Computed properties of C10H12P2O8S2 (P-1)

C10H12P2O8S2 was derived from C10H12N2O8S2 (P-1) by replacing N by P.

Our DFT code relaxed the cell in r2SCAN+D3(BJ), with our DFT code's soft PAW datasets, plane waves to 500 eV, Gaussian smearing of 0.02 eV. A copy was also relaxed with the hybrid HSE06+D3(BJ) (our DFT code).

Computing times, on virtual CPUs of a shared AMD EPYC server
Method | k-points | One run
r2SCAN+D3(BJ) (our DFT code) | 3×3×3 | 70 s on 1 CPU
r2SCAN+D3(BJ) (VASP) | 3×3×3 | not given
r2SCAN (VASP) | 3×3×3 | not given
HISS (our DFT code) | 3×3×3 | 77 s on 2 CPUs
HSE06+D3(BJ) (our DFT code) | 3×3×3 | 67 s on 2 CPUs
One run is the wall time to compute the 34-atom cell from scratch, at fixed geometry with those k-points, plus any analysis of its bands, orbitals and charges, which differs between methods. Semilocal runs correct the energies, forces and stresses of HISS (our DFT code) and HSE06+D3(BJ) (our DFT code) for a coarse k-mesh, and a single run's time leaves them out.

An atom moved by 0.9 Å as the cell relaxed, so its bonds may not be those that it was built with. The formation energy's elemental references include diamond-cubic C, orthorhombic P and the S8 molecule. HSE06+D3(BJ) (our DFT code): In tests on layered crystals, this functional made a layer's own lattice about 1% too small, and put the layers about 3% too close. The HSE06+D3(BJ) k-mesh is coarse, which can put its gap about 0.05 eV off.

Triclinic, P-1 (No. 2), with a = 6.994 Å, b = 7.104 Å, c = 8.238 Å, α = 87.9°, β = 72.0°, γ = 78.2°
H 2i (0.217, 0.030, 0.892), 2i (0.149, 0.752, 0.069), 2i (0.169, 0.724, 0.356), 2i (0.744, 0.036, 0.498), 2i (0.329, 0.272, 0.375), 2i (0.346, 0.369, 0.007)
C 2i (0.224, 0.028, 0.021), 2i (0.187, 0.870, 0.123), 2i (0.199, 0.854, 0.289), 2i (0.752, 0.006, 0.626), 2i (0.291, 0.168, 0.305)
P 2i (0.275, 0.217, 0.107)
O 2i (0.417, 0.448, 0.541), 2i (0.559, 0.480, 0.174), 2i (0.783, 0.251, 0.294), 2i (0.140, 0.429, 0.785)
S 2i (0.708, 0.451, 0.268)

Property | Method and value
Band gap (eV) | r2SCAN+D3(BJ) gives 3.38, HSE06+D3(BJ) gives 4.30
Formation energy (eV/atom) | r2SCAN+D3(BJ) gives −0.346, HSE06+D3(BJ) gives −0.308
Volume per atom (Å³) | r2SCAN+D3(BJ) gives 11.20, HSE06+D3(BJ) gives 11.32
Harmonic-mean hole mass (m_e) | r2SCAN+D3(BJ) gives 3.60

In r2SCAN+D3(BJ) the gap is nearly direct; the valence edge is mainly O p; the conduction edge is mainly C p and P p. The machine-learned potential SevenNet-0+D3(BJ) has no result, as its relaxation didn't settle in 90 steps.